Relaxed structures: NbMoCr2C2

Films of NbMoCr2C2 with (110) faces were cut to different thicknesses. Each has the bulk's composition, and bare surfaces. The in-plane lattice was held at the bulk's, and all atoms relaxed.

NbMoCr2C2 (P4mm), relaxed in PBEsol (VASP):
{"group": "P4mm", "cell": {"a": 3.057, "c": 7.071}, "sites": [["C", "1a", 0, 0, 0.1526], ["C", "1b", 0.5, 0.5, 0.8502], ["Cr", "1a", 0, 0, 0.4228], ["Cr", "1b", 0.5, 0.5, 0.5739], ["Mo", "1b", 0.5, 0.5, 0.1553], ["Nb", "1a", 0, 0, 0.8452]]}

The (110) surface of NbMoCr2C2 (P4mm), 4.3 Å film, relaxed in r2SCAN (VASP):
12
Lattice="7.1154 0 0 0 4.3464 0 0 0 15.1617" pbc="T T F"
C 1.063 0 6.333
C 6.037 2.173 6.394
Mo 6.082 0 6.632
Nb 1.06 2.173 6.561
Cr 3.008 0 6.655
Cr 4.096 2.173 6.683
Cr 4.096 0 8.479
Cr 3.008 2.173 8.507
Mo 6.082 2.173 8.53
Nb 1.06 0 8.6
C 6.037 0 8.767
C 1.063 2.173 8.829

The (110) surface of NbMoCr2C2 (P4mm), 4.3 Å film, relaxed in PBEsol (VASP):
12
Lattice="7.0707 0 0 0 4.3228 0 0 0 15.1617" pbc="T T F"
C 1.057 0 6.335
C 5.997 2.161 6.403
Mo 6.042 0 6.636
Nb 1.058 2.161 6.565
Cr 2.984 0 6.651
Cr 4.073 2.161 6.664
Cr 4.073 0 8.498
Cr 2.984 2.161 8.511
Mo 6.042 2.161 8.526
Nb 1.058 0 8.596
C 5.997 0 8.759
C 1.057 2.161 8.826

The (110) surface of NbMoCr2C2 (P4mm), 6.5 Å film, relaxed in r2SCAN (VASP):
18
Lattice="7.1154 0 0 0 4.3464 0 0 0 17.3234" pbc="T T F"
C 1.085 0 6.321
C 6.022 2.173 6.376
Nb 1.026 2.173 6.575
Cr 3.006 0 6.671
Mo 6.115 0 6.662
Cr 4.117 2.173 6.71
Nb 1.24 0 8.662
Cr 4.08 0 8.662
C 6.08 0 8.662
C 0.996 2.173 8.662
Cr 3.03 2.173 8.662
Mo 5.87 2.173 8.662
Cr 4.117 2.173 10.614
Cr 3.006 0 10.652
Mo 6.115 0 10.662
Nb 1.026 2.173 10.748
C 6.022 2.173 10.947
C 1.085 0 11.002

The (110) surface of NbMoCr2C2 (P4mm), 6.5 Å film, relaxed in PBEsol (VASP):
18
Lattice="7.0707 0 0 0 4.3228 0 0 0 17.3234" pbc="T T F"
C 1.084 0 6.336
C 5.976 2.161 6.387
Nb 1.024 2.161 6.582
Cr 2.989 0 6.66
Mo 6.07 0 6.664
Cr 4.089 2.161 6.699
Nb 1.206 0 8.662
Cr 4.059 0 8.662
C 6.037 0 8.662
C 0.997 2.161 8.662
Cr 3.007 2.161 8.662
Mo 5.867 2.161 8.662
Cr 4.089 2.161 10.625
Cr 2.989 0 10.664
Mo 6.07 0 10.659
Nb 1.024 2.161 10.741
C 5.976 2.161 10.936
C 1.084 0 10.988

The (110) surface of NbMoCr2C2 (P4mm), 8.6 Å film, relaxed in r2SCAN (VASP):
24
Lattice="7.1154 0 0 0 4.3464 0 0 0 19.4851" pbc="T T F"
C 1.097 0 6.296
C 6.024 2.173 6.331
Nb 1.033 2.173 6.534
Mo 6.12 0 6.63
Cr 3 0 6.722
Cr 4.14 2.173 6.769
C 6.045 0 8.64
C 1.018 2.173 8.615
Mo 5.959 2.173 8.638
Nb 1.143 0 8.673
Cr 4.095 0 8.709
Cr 3.018 2.173 8.682
Cr 3.018 0 10.803
Mo 5.959 0 10.847
Nb 1.143 2.173 10.812
Cr 4.095 2.173 10.776
C 6.045 2.173 10.845
C 1.018 0 10.87
Cr 4.14 0 12.716
Cr 3 2.173 12.763
Mo 6.12 2.173 12.855
Nb 1.033 0 12.951
C 6.024 0 13.154
C 1.097 2.173 13.189

The (110) surface of NbMoCr2C2 (P4mm), 8.6 Å film, relaxed in PBEsol (VASP):
24
Lattice="7.0707 0 0 0 4.3228 0 0 0 19.4851" pbc="T T F"
C 1.095 0 6.313
C 5.978 2.161 6.349
Mo 6.076 0 6.649
Nb 1.03 2.161 6.55
Cr 2.981 0 6.714
Cr 4.109 2.161 6.761
C 1.022 2.161 8.628
Mo 5.945 2.161 8.643
Nb 1.119 0 8.674
Cr 4.073 0 8.715
C 6.001 0 8.66
Cr 2.996 2.161 8.686
Cr 2.996 0 10.799
Mo 5.945 0 10.842
Nb 1.119 2.161 10.811
Cr 4.073 2.161 10.77
C 6.001 2.161 10.825
C 1.022 0 10.857
Cr 4.109 0 12.724
Cr 2.981 2.161 12.771
Mo 6.076 2.161 12.836
Nb 1.03 0 12.935
C 5.978 0 13.136
C 1.095 2.161 13.172
